Relaxed structures: GeSi2N4

In GeSi2N4, one Si atom in 8 (site 1 of 4) was replaced by Fe, In or Ce. All runs used one cell of 28 atoms, in which the atoms and the lattice relaxed.

Fe substituting for Si (site 1 of 4) in GeSi2N4 (Pm), 1 in 8, spin-polarized, relaxed in PBEsol (VASP):
28
Lattice="0 -5.9711 0 7.8612 0 -0.0049 -3.9342 2.9855 6.7126" pbc="T T T"
N 5.345 -2.978 0.179
N 5.345 -0.008 0.179
Si 5.346 -4.478 1.113
Si 5.27 -1.493 1.14
Si 2.307 -1.493 1.587
Fe 2.32 -4.478 1.662
N 1.443 -2.907 2.031
N 1.443 -0.079 2.031
N -1.074 -4.478 2.081
N -1.199 -1.493 2.176
N 3.913 -1.493 2.245
N 4.053 -4.478 2.261
Ge -0.256 -2.969 2.674
Ge -0.256 -0.017 2.674
Si 4.125 -1.493 3.981
Si 4.144 1.493 4.001
N 0.062 -3.002 4.477
N 4.93 -2.979 4.475
N 0.062 0.016 4.477
N 4.93 -0.006 4.475
N 2.52 -1.493 4.722
N 2.525 1.493 4.699
Si 1.666 -2.988 5.149
Si 1.666 0.002 5.149
Ge -1.414 -2.99 5.557
Ge -1.414 0.004 5.557
N -1.372 -1.493 6.574
N -1.453 1.493 6.583

In substituting for Si (site 1 of 4) in GeSi2N4 (Pm), 1 in 8, spin-polarized, relaxed in PBEsol (VASP):
28
Lattice="0 -6.0365 0 7.9648 0 -0.0105 -3.9912 3.0183 6.7565" pbc="T T T"
N 5.425 -3.004 0.189
N 5.425 -0.014 0.189
Si 5.48 -4.527 1.132
Si 5.307 -1.509 1.163
Si 2.292 -1.509 1.554
In 2.366 -4.527 1.719
N -0.997 -4.527 2.026
N 1.379 -2.822 2.034
N 1.379 -0.196 2.034
N -1.3 -1.509 2.27
N 3.912 -1.509 2.257
N 4.296 -4.527 2.367
Ge -0.275 -2.981 2.671
Ge -0.275 -0.037 2.671
Si 4.145 -1.509 4.024
Si 4.22 1.509 4.074
N 0.065 -3.079 4.482
N 0.065 0.061 4.482
N 4.95 -3.002 4.552
N 4.95 -0.017 4.552
N 2.549 1.509 4.711
N 2.526 -1.509 4.776
Si 1.674 -3.027 5.187
Si 1.674 0.009 5.187
Ge -1.436 -3.026 5.549
Ge -1.436 0.007 5.549
N -1.304 -1.509 6.454
N -1.426 1.509 6.591

Ce substituting for Si (site 1 of 4) in GeSi2N4 (Pm), 1 in 8, relaxed in PBEsol (VASP):
28
Lattice="0 -6.0908 0 8.0387 0 -0.0012 -4.0191 3.0454 6.7031" pbc="T T T"
N 5.489 -3.023 0.183
N 5.489 -0.022 0.183
Si 5.585 -4.568 1.115
Si 5.311 -1.523 1.151
Si 2.285 -1.523 1.516
N -0.927 -4.568 1.942
Ce 2.384 -4.568 1.884
N 1.288 -2.799 1.917
N 1.288 -0.246 1.917
N 3.9 -1.523 2.252
N 6.636 -1.523 2.292
N 4.475 -4.568 2.4
Ge -0.332 -2.981 2.644
Ge -0.332 -0.064 2.644
Si 4.196 -1.523 4.033
Si 4.351 1.523 4.105
N 0.085 -3.088 4.429
N 0.085 0.042 4.429
N 5.006 -3.013 4.594
N 5.006 -0.032 4.594
N 2.588 1.523 4.598
N 2.551 -1.523 4.731
Si 1.689 -3.045 5.128
Si 1.689 -0.001 5.128
Ge -1.403 -3.034 5.518
Ge -1.403 -0.012 5.518
N -1.294 -1.523 6.458
N -1.372 1.523 6.523
